Computed properties of Rh2Cu3Al5 (Cm)

The starting structure is that of AlCu (C2/m), with 2/5 of the Cu replaced by Rh in one ordered arrangement.

We optimised the atoms and lattice with plane-wave PBE, keeping the symmetry. For comparison we relaxed it with the machine-learned potential MACE-MPA-0.

Computing times, on virtual CPUs of a shared Intel Xeon (Granite Rapids) server
Method | k-points | One run
PBE | 8×8×8 | 2.1 min on 4 CPUs
r2SCAN | 8×8×8 | 6.5 min on 1 CPU
MACE-MPA-0 | n/a | under 1 s on 1 CPU
One run is the wall time to compute the 10-atom cell from scratch, at fixed geometry with those k-points, plus any analysis of its bands, orbitals and charges, which differs between methods.

The density of states is a broadened average over interpolated bands, and can be 20% or more from the value at the Fermi level itself.

Method | Formation energy (eV/atom) | Volume per atom (Å³) | Bulk modulus (GPa) | Density of states at E_F (states/eV per atom)
PBE | −0.501 | 14.51 | n/a | 0.35
MACE-MPA-0 | −0.521 | 14.45 | 130 | n/a

It has no band gap in PBE.

At 0 K, MACE-MPA-0 finds no imaginary vibration in a supercell of 80 atoms.

The crystal is monoclinic (Cm). Its primitive cell in extended XYZ format, in Å:
10
Lattice="0 -4.0756 0 -6.1549 2.0378 -0.2263 -2.326 2.0378 -5.8691" pbc="T T T"
Al -4.327 0 -2.903
Al -4.66 2.038 -5.127
Al -3.628 -2.038 -0.99
Al -7.873 2.038 -4.711
Al -0.715 -2.038 -1.294
Cu -6.348 0 -4.348
Cu -5.807 2.038 -2.902
Cu -2.774 -2.038 -3.371
Rh -6.017 -2.038 -0.274
Rh -2.169 0 -1.735